Computed properties of Ag2Cu2NiPdSn2 (Pm)

Ag2Cu2NiPdSn2 was modelled from AgCuNiSn (Pm; itself made from Ni3Sn by substitution) by making a 1 + 1 superlattice of Ni and Pd (100) planes (on the ordered crystal's own axes).

Structure relaxed by PBEsol in our DFT code. Relaxed separately: the machine-learned potential PET-OMat-S.

Computing times, on virtual CPUs of a shared Intel Xeon (Granite Rapids) server
Method | k-points | One run
PBEsol (our DFT code) | 8×7×7 | 98 s on 4 CPUs
r2SCAN (VASP) | 8×7×7 | not given
PET-OMat-S | n/a | under 1 s on 1 CPU
One run is the wall time to compute the 8-atom cell from scratch, at fixed geometry with those k-points, plus any analysis of its bands, orbitals and charges, which differs between methods.

The density of states is a broadened average over interpolated bands, and can be 20% or more from the value at the Fermi level itself. The properties listed below are for a state with no moment on Ni.

Method | Formation energy (eV/atom) | Volume per atom (Å³) | Bulk modulus (GPa) | Density of states within 0.4 eV of E_F (states/eV per atom)
PBEsol | −0.084 | 15.31 | n/a | 0.39
PET-OMat-S | −0.060 | 16.08 | 108 | n/a

It has no band gap in PBEsol.

At 0 K, PET-OMat-S finds no imaginary vibration in a supercell of 64 atoms.

{"space_group": "Pm (No. 6)", "abc_angstrom": [4.998, 4.452, 5.505], "angles": [90, 91.32, 90], "sites": [["Pd", "1a", 0.1696, 0, 0.2421], ["Ni", "1a", 0.6543, 0, 0.5095], ["Cu", "1a", 0.1616, 0, 0.7386], ["Cu", "1b", 0.3228, 0.5, 0.9969], ["Ag", "1b", 0.8352, 0.5, 0.2567], ["Ag", "1b", 0.8604, 0.5, 0.7547], ["Sn", "1b", 0.3499, 0.5, 0.5033], ["Sn", "1a", 0.6462, 0, 0.9982]]}